Relaxed structures: FeNi2O4

Biaxial strain was applied to FeNi2O4 in the (001) plane. Positive strain is tensile. Indices refer to the conventional cell of the ordered crystal (Fd-3m). The atoms and the rest of the lattice relaxed, so that the only stress is the imposed one.

FeNi2O4 (Fd-3m), relaxed in PBEsol (Quantum ESPRESSO) (doubtful):
{"group": "Fd-3m", "origin": 2, "cell": {"a": 7.989}, "sites": [["Fe", "8a", 0.125, 0.125, 0.125], ["Ni", "16d", 0, 0, 0.5], ["O", "32e", 0.0038, 0.0038, 0.7462]]}

FeNi2O4 (Fd-3m), -0.75% biaxial strain in the (001) plane, relaxed in PBEsol (Quantum ESPRESSO) (doubtful):
{"group": "I4_1/amd", "origin": 2, "cell": {"a": 5.607, "c": 8.087}, "sites": [["Fe", "4b", 0, 0.25, 0.375], ["Ni", "8c", 0, 0, 0], ["O", "16h", 0, 0.0054, 0.7558]]}

FeNi2O4 (Fd-3m), -1.5% biaxial strain in the (001) plane, relaxed in PBEsol (Quantum ESPRESSO) (doubtful):
{"group": "I4_1/amd", "origin": 2, "cell": {"a": 5.565, "c": 8.174}, "sites": [["Fe", "4b", 0, 0.25, 0.375], ["Ni", "8c", 0, 0, 0], ["O", "16h", 0, 0.0041, 0.7572]]}

FeNi2O4 (Fd-3m), -2.25% biaxial strain in the (001) plane, relaxed in PBEsol (Quantum ESPRESSO) (doubtful):
{"group": "I4_1/amd", "origin": 2, "cell": {"a": 5.522, "c": 8.26}, "sites": [["Fe", "4b", 0, 0.25, 0.375], ["Ni", "8c", 0, 0, 0], ["O", "16h", 0, 0.0027, 0.7583]]}

FeNi2O4 (Fd-3m), -2.25% biaxial strain in the (001) plane, other dimensions held, relaxed in PBEsol (Quantum ESPRESSO) (doubtful):
{"group": "I4_1/amd", "origin": 2, "cell": {"a": 5.522, "c": 7.989}, "sites": [["Fe", "4b", 0, 0.25, 0.375], ["Ni", "8c", 0, 0, 0], ["O", "16h", 0, 0.0054, 0.7567]]}
